Relaxed structures: Ta3Nb2VC6

One point defect at a time was put into Ta3Nb2VC6: C vacancy (site 2 of 2); Nb vacancy. The perfect cell has 36 atoms. Its lattice was held, and the atoms relaxed.

Ta3Nb2VC6 (C2/m), relaxed in r2SCAN+SOC:
{"group": "C2/m", "cell": {"a": 5.421, "b": 9.395, "c": 5.42, "beta": 109.47}, "sites": [["C", "4i", 0.2497, 0.5, 0.2461], ["C", "8j", 0.247, 0.1639, 0.2441], ["Nb", "4h", 0, 0.1641, 0.5], ["Ta", "2d", 0, 0.5, 0.5], ["Ta", "4g", 0, 0.3329, 0], ["V", "2a", 0, 0, 0]]}

A neutral C vacancy (site 2 of 2) in Ta3Nb2VC6 (C2/m), 36-atom cell, relaxed in r2SCAN:
35
Lattice="0.9026 -4.6985 5.1127 0.9026 4.6985 5.1127 -7.2288 0 5.1141" pbc="T T T"
V -0.106 0 0.101
Ta -3.533 0 2.532
C -5.407 0 3.83
C 0.01 -3.16 3.863
C -2.683 -1.523 3.878
C -2.683 1.523 3.878
C 0.01 3.16 3.863
V -1.92 0 5.276
C -0.905 -1.53 6.352
C -3.616 0 6.38
C -0.905 1.53 6.352
Nb -0.048 -3.075 7.618
Ta -5.378 0 7.594
Ta 0.06 0 7.627
Nb -0.048 3.075 7.618
Nb -2.727 -1.554 7.69
Nb -2.727 1.554 7.69
C -4.519 -1.533 8.967
C -1.802 0 8.967
C -4.519 1.533 8.967
Ta -3.607 -3.124 10.201
Ta -0.9 -1.577 10.204
Ta -0.9 1.577 10.204
Ta -3.607 3.124 10.201
Ta -6.269 -1.638 10.253
V -3.68 0 10.345
Ta -6.269 1.638 10.253
C -5.429 -3.161 11.46
C -2.715 -1.526 11.474
C -5.422 0 11.452
C 0.013 0 11.479
C -2.715 1.526 11.474
C -5.429 3.161 11.46
Nb -4.522 -1.531 12.77
Nb -4.522 1.531 12.77

A neutral C vacancy (site 2 of 2) in Ta3Nb2VC6 (C2/m), 36-atom cell, relaxed in PBEsol:
35
Lattice="0.8967 -4.6703 5.0817 0.8967 4.6703 5.0817 -7.183 0 5.0834" pbc="T T T"
V -0.076 0 0.063
Ta -3.532 0 2.524
C 0.013 -3.143 3.838
C 0.013 3.143 3.838
C -2.663 -1.51 3.854
C -2.663 1.51 3.854
Ta -1.787 -3.1 5.067
Ta -1.787 3.1 5.067
V -1.908 0 5.229
C -0.904 -1.52 6.315
C -3.587 0 6.343
C -0.904 1.52 6.315
Nb -0.041 -3.057 7.575
Nb -2.7 -1.55 7.643
Ta -5.344 0 7.554
Ta 0.04 0 7.587
Nb -2.7 1.55 7.643
Nb -0.041 3.057 7.575
C -4.488 -1.522 8.914
C -1.802 0 8.92
C -4.488 1.522 8.914
Ta -3.585 -3.099 10.148
Ta -3.585 3.099 10.148
Ta -6.238 -1.619 10.194
V -3.659 0 10.221
Ta -6.238 1.619 10.194
C -5.4 -3.144 11.392
C -2.703 -1.513 11.403
C -5.374 0 11.395
C 0.021 0 11.414
C -2.703 1.513 11.403
C -5.4 3.144 11.392
Nb -4.494 -1.544 12.7
Nb -4.494 1.544 12.7
C -3.595 0 13.975

A neutral C vacancy (site 2 of 2) in Ta3Nb2VC6 (C2/m), 36-atom cell, relaxed in r2SCAN+SOC:
35
Lattice="0.9037 -4.6973 5.1101 0.9037 4.6973 5.1101 -7.2275 0 5.1098" pbc="T T T"
V -0.107 0 0.092
Ta -3.534 0 2.53
C -5.405 0 3.828
C 0.01 -3.158 3.861
C -2.682 -1.522 3.876
C -2.682 1.522 3.876
C 0.01 3.158 3.861
V -1.921 0 5.273
C -0.903 -1.529 6.347
C -0.903 1.529 6.347
C -3.615 0 6.376
Nb -0.046 -3.074 7.614
Ta -5.376 0 7.588
Ta 0.059 0 7.624
Nb -0.046 3.074 7.614
Nb -2.727 -1.556 7.686
Nb -2.727 1.556 7.686
C -4.518 -1.532 8.962
C -1.799 0 8.962
C -4.518 1.532 8.962
Ta -3.604 -3.122 10.196
Ta -6.266 -1.637 10.245
Ta -0.897 -1.577 10.198
Ta -6.266 1.637 10.245
Ta -0.897 1.577 10.198
Ta -3.604 3.122 10.196
V -3.671 0 10.339
C -5.419 0 11.444
C -5.426 -3.16 11.453
C -2.712 -1.526 11.467
C 0.015 0 11.473
C -2.712 1.526 11.467
C -5.426 3.16 11.453
Nb -4.519 -1.53 12.764
Nb -4.519 1.53 12.764

A neutral Nb vacancy in Ta3Nb2VC6 (C2/m), 36-atom cell, relaxed in r2SCAN:
35
Lattice="0.9026 -4.6985 5.1127 0.9026 4.6985 5.1127 -7.2288 0 5.1141" pbc="T T T"
Nb -0.853 1.573 2.537
C -0.009 -0.002 3.847
C -2.697 -1.535 3.871
C -5.434 0.008 3.875
C -2.707 1.546 3.876
V -1.808 0.068 5.113
Ta -4.533 1.634 5.21
C -0.918 -1.535 6.355
C -3.607 -0.002 6.38
C -0.909 1.546 6.35
Ta 0.088 -0.025 7.623
Nb -0.001 3.152 7.64
Nb -2.713 -1.546 7.699
Ta -5.422 0.049 7.67
Nb -2.763 1.573 7.689
Ta -2.801 4.674 7.716
C -4.508 -1.54 8.982
C 0.895 -1.534 8.96
C -1.802 -0.002 8.963
C -4.485 1.497 9.011
C 0.906 1.54 8.972
Ta -6.311 1.634 10.131
Ta -0.905 -1.548 10.226
Ta -0.905 1.56 10.226
Ta -3.66 3.125 10.191
Ta -6.282 -1.573 10.262
V -3.667 -0.066 10.371
C -5.457 -3.202 11.442
C -2.705 -1.534 11.492
C -5.41 0.008 11.465
C -0.008 -0.002 11.489
C -2.716 1.54 11.48
C -5.434 3.159 11.471
Nb -4.52 1.476 12.783
V -5.372 -0.066 15.195

A neutral Nb vacancy in Ta3Nb2VC6 (C2/m), 36-atom cell, relaxed in PBEsol:
35
Lattice="0.8967 -4.6703 5.0817 0.8967 4.6703 5.0817 -7.183 0 5.0834" pbc="T T T"
Nb -0.896 -1.543 2.523
Nb -0.856 1.566 2.527
C 0.009 -3.143 3.84
C -2.679 -1.523 3.848
C -5.412 0.004 3.844
C -0.016 -0.002 3.829
C -2.688 1.534 3.852
V -1.797 0.046 5.082
Ta -4.506 1.614 5.164
C -0.915 -1.523 6.317
C -3.577 -0.002 6.336
C -6.318 1.495 6.3
C -0.905 1.534 6.313
Nb -2.697 -1.543 7.641
Ta -5.388 0.042 7.624
Ta 0.071 -0.018 7.585
Nb -2.737 1.566 7.637
Ta -2.768 4.652 7.661
C -4.476 -1.526 8.929
C 0.903 -1.523 8.903
C -1.803 -0.003 8.911
C -4.458 1.495 8.948
Ta -6.27 1.614 10.084
Ta -3.631 3.11 10.131
Ta -6.248 -1.561 10.199
Ta -0.9 -1.546 10.164
Ta -0.9 1.552 10.164
V -3.625 -0.063 10.283
C -2.703 -1.523 11.425
C -5.364 0.004 11.404
C 0.003 -0.003 11.417
C -2.705 1.528 11.406
C -5.403 3.144 11.401
Nb -4.491 1.491 12.706
V -5.357 -0.063 15.128

A neutral Nb vacancy in Ta3Nb2VC6 (C2/m), 36-atom cell, relaxed in r2SCAN+SOC:
35
Lattice="0.9037 -4.6973 5.1101 0.9037 4.6973 5.1101 -7.2275 0 5.1098" pbc="T T T"
Nb -0.853 1.572 2.536
C -0.007 -0.001 3.845
C -2.697 -1.535 3.868
C -5.433 0.008 3.873
C -2.707 1.545 3.874
V -1.807 0.065 5.11
Ta -4.533 1.634 5.206
C -0.906 1.545 6.346
C -0.917 -1.535 6.352
C -3.606 -0.001 6.375
Ta 0.088 -0.025 7.619
Nb 0.001 3.151 7.637
Nb -2.711 -1.546 7.693
Ta -5.42 0.049 7.665
Nb -2.761 1.572 7.684
Ta -2.798 4.673 7.711
C -4.507 -1.539 8.977
C 0.897 -1.534 8.955
C -1.8 -0.002 8.957
C -4.484 1.497 9.005
C 0.907 1.538 8.968
Ta -6.308 1.634 10.124
Ta -0.903 -1.548 10.22
Ta -0.903 1.559 10.22
Ta -3.656 3.125 10.186
Ta -6.281 -1.572 10.254
V -3.663 -0.064 10.365
C -5.454 -3.201 11.435
C -2.703 -1.534 11.485
C -5.408 0.008 11.457
C -0.006 -0.002 11.483
C -2.714 1.538 11.472
C -5.431 3.158 11.463
Nb -4.517 1.475 12.775
V -5.37 -0.064 15.185
